Relaxed structures: HgI2

In HgI2, every Hg atom was replaced by Mg, Cu, Zn or Cd. Each began in the structure of HgI2, and the atoms and the lattice relaxed within its symmetry.

HgI2 (P42/nmc), relaxed in rVV10 (our DFT code):
{"group": "P4_2/nmc", "origin": 2, "cell": {"a": 4.477, "c": 12.276}, "sites": [["Hg", "2a", 0.25, 0.75, 0.25], ["I", "4d", 0.25, 0.25, 0.1027]]}

HgI2 (P42/nmc), relaxed in PBEsol+D3(BJ) (GPAW):
{"group": "P4_2/nmc", "origin": 2, "cell": {"a": 4.348, "c": 11.793}, "sites": [["Hg", "2a", 0.25, 0.75, 0.25], ["I", "4d", 0.25, 0.25, 0.1006]]}

HgI2 (P42/nmc), relaxed in LDA (CP2K):
{"group": "P4_2/nmc", "origin": 2, "cell": {"a": 4.376, "c": 11.99}, "sites": [["Hg", "2a", 0.25, 0.75, 0.25], ["I", "4d", 0.25, 0.25, 0.1038]]}

MgI2 (P42/nmc), relaxed in r2SCAN+D3(BJ) (our DFT code):
{"group": "P4_2/nmc", "origin": 2, "cell": {"a": 4.336, "c": 12.818}, "sites": [["I", "4d", 0.25, 0.25, 0.1193], ["Mg", "2a", 0.25, 0.75, 0.25]]}

MgI2 (P42/nmc), relaxed in rVV10 (our DFT code):
{"group": "P4_2/nmc", "origin": 2, "cell": {"a": 4.35, "c": 12.615}, "sites": [["I", "4d", 0.25, 0.25, 0.1147], ["Mg", "2a", 0.25, 0.75, 0.25]]}

MgI2 (P42/nmc), relaxed in LDA (CP2K):
{"group": "P4_2/nmc", "origin": 2, "cell": {"a": 4.268, "c": 12.41}, "sites": [["I", "4d", 0.25, 0.25, 0.1116], ["Mg", "2a", 0.25, 0.75, 0.25]]}

CuI2 (P42/nmc), relaxed in r2SCAN+D3(BJ) (our DFT code):
{"group": "P4_2/nmc", "origin": 2, "cell": {"a": 3.96, "c": 12.248}, "sites": [["Cu", "2a", 0.25, 0.75, 0.25], ["I", "4d", 0.25, 0.25, 0.1208]]}

CuI2 (P42/nmc), relaxed in rVV10 (our DFT code):
{"group": "P4_2/nmc", "origin": 2, "cell": {"a": 4.024, "c": 12.102}, "sites": [["Cu", "2a", 0.25, 0.75, 0.25], ["I", "4d", 0.25, 0.25, 0.1167]]}

CuI2 (P42/nmc), relaxed in LDA (CP2K):
{"group": "P4_2/nmc", "origin": 2, "cell": {"a": 3.939, "c": 11.827}, "sites": [["Cu", "2a", 0.25, 0.75, 0.25], ["I", "4d", 0.25, 0.25, 0.1167]]}

ZnI2 (P42/nmc), relaxed in r2SCAN+D3(BJ) (our DFT code):
{"group": "P4_2/nmc", "origin": 2, "cell": {"a": 4.152, "c": 12.567}, "sites": [["I", "4d", 0.25, 0.25, 0.1225], ["Zn", "2a", 0.25, 0.75, 0.25]]}

ZnI2 (P42/nmc), relaxed in rVV10 (our DFT code):
{"group": "P4_2/nmc", "origin": 2, "cell": {"a": 4.196, "c": 12.372}, "sites": [["I", "4d", 0.25, 0.25, 0.1173], ["Zn", "2a", 0.25, 0.75, 0.25]]}

ZnI2 (P42/nmc), relaxed in LDA (CP2K):
{"group": "P4_2/nmc", "origin": 2, "cell": {"a": 4.092, "c": 12.211}, "sites": [["I", "4d", 0.25, 0.25, 0.1187], ["Zn", "2a", 0.25, 0.75, 0.25]]}

CdI2 (P42/nmc), relaxed in r2SCAN+D3(BJ) (our DFT code) (doubtful):
{"group": "P4_2/nmc", "origin": 2, "cell": {"a": 4.4, "c": 12.766}, "sites": [["Cd", "2a", 0.25, 0.75, 0.25], ["I", "4d", 0.25, 0.25, 0.1134]]}

CdI2 (P42/nmc), relaxed in rVV10 (our DFT code):
{"group": "P4_2/nmc", "origin": 2, "cell": {"a": 4.434, "c": 12.502}, "sites": [["Cd", "2a", 0.25, 0.75, 0.25], ["I", "4d", 0.25, 0.25, 0.1073]]}

CdI2 (P42/nmc), relaxed in PBEsol+D3(BJ) (GPAW):
{"group": "P4_2/nmc", "origin": 2, "cell": {"a": 4.295, "c": 12.054}, "sites": [["Cd", "2a", 0.25, 0.75, 0.25], ["I", "4d", 0.25, 0.25, 0.1051]]}

CdI2 (P42/nmc), relaxed in LDA (CP2K):
{"group": "P4_2/nmc", "origin": 2, "cell": {"a": 4.333, "c": 12.287}, "sites": [["Cd", "2a", 0.25, 0.75, 0.25], ["I", "4d", 0.25, 0.25, 0.1077]]}

CdI2 (P42/nmc), held on the lattice of HgI2, relaxed in r2SCAN+D3(BJ) (our DFT code):
{"group": "P4_2/nmc", "origin": 2, "cell": {"a": 4.419, "c": 12.565}, "sites": [["Cd", "2a", 0.25, 0.75, 0.25], ["I", "4d", 0.25, 0.25, 0.1123]]}

CdI2 (P42/nmc), held on the lattice of HgI2, relaxed in rVV10 (our DFT code):
{"group": "P4_2/nmc", "origin": 2, "cell": {"a": 4.477, "c": 12.276}, "sites": [["Cd", "2a", 0.25, 0.75, 0.25], ["I", "4d", 0.25, 0.25, 0.1066]]}

CdI2 (P42/nmc), held on the lattice of HgI2, relaxed in LDA (CP2K):
{"group": "P4_2/nmc", "origin": 2, "cell": {"a": 4.376, "c": 11.987}, "sites": [["Cd", "2a", 0.25, 0.75, 0.25], ["I", "4d", 0.25, 0.25, 0.1062]]}
